Relaxed structures: La3ScNi8

One point defect at a time was put into La3ScNi8: Ni vacancy (site 1 of 4); La vacancy (next to 1 La, 12 Ni and 3 Sc); La vacancy (next to 4 La and 12 Ni). The perfect cell has 36 atoms. Its lattice was held, and the atoms relaxed.

La3ScNi8 (Cm), relaxed in r2SCAN:
{"group": "Cm", "cell": {"a": 8.802, "b": 5.082, "c": 8.852, "beta": 109.36}, "sites": [["La", "2a", 0.0002, 0, 0.0003], ["La", "2a", 0.3739, 0.5, 0.6219], ["La", "2a", 0.4945, 0, 0.4838], ["Ni", "2a", 0.1853, 0, 0.556], ["Ni", "2a", 0.1861, 0.5, 0.0585], ["Ni", "2a", 0.4324, 0.5, 0.2966], ["Ni", "2a", 0.436, 0, 0.8152], ["Ni", "4b", 0.1822, 0.2497, 0.2966], ["Ni", "4b", 0.1895, 0.2465, 0.8152], ["Sc", "2a", 0.3717, 0, 0.1148]]}

La3ScNi8 (Cm), relaxed in PBEsol:
{"group": "Cm", "cell": {"a": 8.728, "b": 5.039, "c": 8.759, "beta": 109.4}, "sites": [["La", "2a", 0.0004, 0, 0.0012], ["La", "2a", 0.0046, 0.5, 0.5138], ["La", "2a", 0.1266, 0, 0.3797], ["Ni", "2a", 0.064, 0.5, 0.1856], ["Ni", "2a", 0.067, 0, 0.7025], ["Ni", "2a", 0.314, 0, 0.9419], ["Ni", "2a", 0.3147, 0.5, 0.4441], ["Ni", "4b", 0.3109, 0.2531, 0.1857], ["Ni", "4b", 0.3177, 0.2507, 0.7025], ["Sc", "2a", 0.128, 0.5, 0.8841]]}

A neutral Ni vacancy (site 1 of 4) in La3ScNi8 (Cm), 36-atom cell, relaxed in r2SCAN:
35
Lattice="0 8.8024 0 -7.6231 -4.4012 0 -2.541 1.4671 8.3521" pbc="T T T"
La -5.084 -0.593 0.122
La -7.111 4.7 0.122
La -3.076 4.71 0.132
Ni -7.624 1.46 0.457
Ni -2.535 1.471 0.457
Sc -5.081 2.398 0.894
Sc -0.476 3.209 0.866
Sc -2.077 7.603 0.894
Ni -3.787 0.672 2.449
Ni -7.558 2.944 2.449
Ni -6.367 0.677 2.459
Ni -1.229 0.774 2.459
Ni -2.614 2.948 2.456
Ni -1.319 5.191 2.456
Ni -5.07 -1.498 2.61
Ni -6.319 5.14 2.61
Ni -3.841 5.152 2.597
La -7.639 -1.458 3.958
La -5.082 2.919 4.002
La -2.528 7.343 4.002
Ni -5.042 0.038 4.621
Ni -7.636 4.348 4.621
Ni -2.562 4.414 4.619
La -2.588 1.438 5.259
La -7.621 1.523 5.259
La -5.027 5.837 5.32
Ni -8.925 -0.715 6.643
Ni -6.321 -0.706 6.63
Ni -7.631 5.827 6.63
Ni -5.051 1.456 6.845
Ni -8.869 3.646 6.845
Ni -6.377 3.644 6.838
Ni -3.815 3.69 6.83
Ni -2.562 5.86 6.83
Ni -3.803 8.102 6.838

A neutral Ni vacancy (site 1 of 4) in La3ScNi8 (Cm), 36-atom cell, relaxed in PBEsol:
35
Lattice="0 8.7282 0 -7.5588 -4.3641 0 -2.5196 1.4547 8.2621" pbc="T T T"
La -5.04 -0.526 0.09
La -7.104 4.628 0.09
La -2.997 4.64 0.103
Ni -7.559 1.448 0.459
Ni -2.514 1.459 0.459
Sc -5.04 2.433 0.913
Sc -0.426 3.155 0.875
Sc -2.108 7.513 0.913
Ni -6.308 0.676 2.445
Ni -3.759 0.672 2.436
Ni -1.22 0.761 2.445
Ni -7.5 2.919 2.436
Ni -2.586 2.924 2.443
Ni -1.306 5.141 2.443
Ni -5.024 -1.483 2.561
Ni -6.266 5.092 2.561
Ni -3.807 5.107 2.552
La -7.567 -1.45 3.925
La -5.039 2.9 3.991
La -2.511 7.278 3.991
Ni -4.999 0.037 4.575
Ni -7.57 4.311 4.575
Ni -2.543 4.378 4.572
La -2.551 1.434 5.175
La -7.557 1.492 5.175
La -5.001 5.797 5.235
Ni -8.841 -0.714 6.574
Ni -6.277 -0.707 6.563
Ni -7.565 5.79 6.563
Ni -3.782 3.659 6.75
Ni -2.54 5.81 6.75
Ni -5.012 1.443 6.765
Ni -8.794 3.619 6.765
Ni -6.323 3.618 6.759
Ni -3.775 8.031 6.759

A neutral La vacancy (next to 1 La, 12 Ni and 3 Sc) in La3ScNi8 (Cm), 36-atom cell, relaxed in r2SCAN:
35
Lattice="0 8.8024 0 -7.6231 -4.4012 0 -2.541 1.4671 8.3521" pbc="T T T"
La -5.08 -0.016 0.19
La -2.526 4.407 0.19
Ni -7.618 1.486 0.484
Ni -2.531 1.461 0.484
Ni -5.095 5.854 0.484
Sc -7.619 -2.337 0.646
Sc -1.786 7.767 0.646
Sc -5.791 3.343 0.657
Ni -5.157 -1.493 2.534
Ni -3.759 0.703 2.538
Ni -1.256 0.725 2.531
Ni -6.359 0.782 2.528
Ni -2.489 2.904 2.538
Ni -7.613 2.968 2.515
Ni -6.377 5.108 2.515
Ni -3.857 5.116 2.528
Ni -1.285 5.213 2.534
La -7.701 -1.451 3.91
La -4.957 2.862 3.904
La -2.594 7.394 3.91
Ni -5.1 -0.008 4.656
Ni -7.617 4.398 4.655
Ni -2.543 4.421 4.656
La -7.621 1.502 5.235
La -5.111 5.849 5.235
La -2.522 1.456 5.765
Ni -8.845 -0.689 6.766
Ni -6.313 -0.706 6.82
Ni -5.135 1.488 6.771
Ni -8.886 3.604 6.779
Ni -6.396 3.693 6.833
Ni -3.856 3.703 6.771
Ni -2.545 5.821 6.82
Ni -7.564 5.893 6.779
Ni -3.826 8.005 6.766

A neutral La vacancy (next to 1 La, 12 Ni and 3 Sc) in La3ScNi8 (Cm), 36-atom cell, relaxed in PBEsol:
35
Lattice="0 8.7282 0 -7.5588 -4.3641 0 -2.5196 1.4547 8.2621" pbc="T T T"
La -5.036 -0.013 0.169
La -2.507 4.368 0.169
Ni -7.554 1.458 0.478
Ni -2.522 1.456 0.482
Ni -5.04 5.813 0.478
Sc -7.556 -2.303 0.646
Sc -1.784 7.695 0.646
Sc -5.732 3.309 0.655
Ni -5.104 -1.475 2.51
Ni -3.737 0.701 2.521
Ni -1.251 0.722 2.52
Ni -6.303 0.768 2.505
Ni -7.549 2.938 2.5
Ni -2.476 2.886 2.521
Ni -6.319 5.069 2.5
Ni -3.816 5.074 2.505
Ni -1.275 5.157 2.51
La -7.627 -1.442 3.886
La -4.93 2.846 3.882
La -2.565 7.327 3.886
Ni -5.056 -0.007 4.607
Ni -7.551 4.36 4.608
Ni -2.522 4.382 4.607
La -7.558 1.482 5.167
La -5.062 5.805 5.167
La -2.504 1.446 5.674
Ni -8.771 -0.686 6.685
Ni -6.261 -0.701 6.74
Ni -5.091 1.477 6.691
Ni -8.812 3.575 6.696
Ni -3.825 3.67 6.691
Ni -7.502 5.844 6.696
Ni -2.523 5.772 6.74
Ni -3.791 7.939 6.685
Ni -6.341 3.661 6.752

A neutral La vacancy (next to 4 La and 12 Ni) in La3ScNi8 (Cm), 36-atom cell, relaxed in r2SCAN:
35
Lattice="0 8.8024 0 -7.6231 -4.4012 0 -2.541 1.4671 8.3521" pbc="T T T"
Ni -5.062 5.857 0.443
Ni -7.642 1.462 0.494
Ni -2.546 1.486 0.494
Sc -7.766 -1.385 1.14
Sc -4.999 2.927 1.116
Sc -2.494 7.267 1.116
Ni -3.766 5.108 2.341
Ni -5.078 -1.464 2.409
Ni -2.511 2.976 2.436
Ni -6.353 5.13 2.409
Ni -1.292 5.088 2.436
Ni -1.287 0.69 2.484
Ni -6.323 0.769 2.484
Ni -3.844 0.771 2.485
Ni -7.672 2.944 2.485
La -7.122 -1.756 4.319
La -5.074 3.518 4.318
La -3.043 7.036 4.318
Ni -5.072 0.156 4.649
Ni -7.753 4.315 4.649
Ni -2.404 4.322 4.636
La -7.616 1.464 4.972
La -2.535 1.462 4.972
Ni -8.866 -0.749 6.783
Ni -6.314 -0.621 6.826
Ni -5.075 1.507 6.803
Ni -8.924 3.642 6.803
Ni -6.458 3.636 6.841
Ni -3.71 3.648 6.838
Ni -7.702 5.778 6.826
Ni -2.473 5.79 6.838
Ni -3.837 8.176 6.841
La -5.093 5.875 7.811
La -7.632 1.453 8.311
La -2.534 1.482 8.311

A neutral La vacancy (next to 4 La and 12 Ni) in La3ScNi8 (Cm), 36-atom cell, relaxed in PBEsol:
35
Lattice="0 8.7282 0 -7.5588 -4.3641 0 -2.5196 1.4547 8.2621" pbc="T T T"
Ni -5.025 5.811 0.439
Ni -7.573 1.45 0.484
Ni -2.523 1.469 0.484
Sc -7.685 -1.382 1.112
Sc -4.964 2.905 1.093
Sc -2.478 7.21 1.093
Ni -3.732 5.064 2.328
Ni -5.036 -1.446 2.395
Ni -2.485 2.943 2.417
Ni -1.271 5.045 2.417
Ni -6.305 5.085 2.395
Ni -1.279 0.684 2.464
Ni -6.271 0.766 2.464
Ni -3.809 0.766 2.464
Ni -7.607 2.915 2.464
La -7.081 -1.73 4.267
La -5.031 3.474 4.267
La -3.005 6.984 4.267
Ni -5.031 0.154 4.597
Ni -7.688 4.28 4.597
Ni -2.383 4.285 4.581
La -2.515 1.45 4.938
La -7.552 1.453 4.938
Ni -8.794 -0.742 6.711
Ni -6.267 -0.626 6.745
Ni -5.033 1.491 6.727
Ni -8.847 3.613 6.727
Ni -7.63 5.741 6.745
Ni -6.393 3.607 6.757
Ni -3.689 3.618 6.754
Ni -2.458 5.75 6.754
Ni -3.801 8.097 6.757
La -5.048 5.824 7.746
La -7.566 1.444 8.219
La -2.514 1.466 8.219
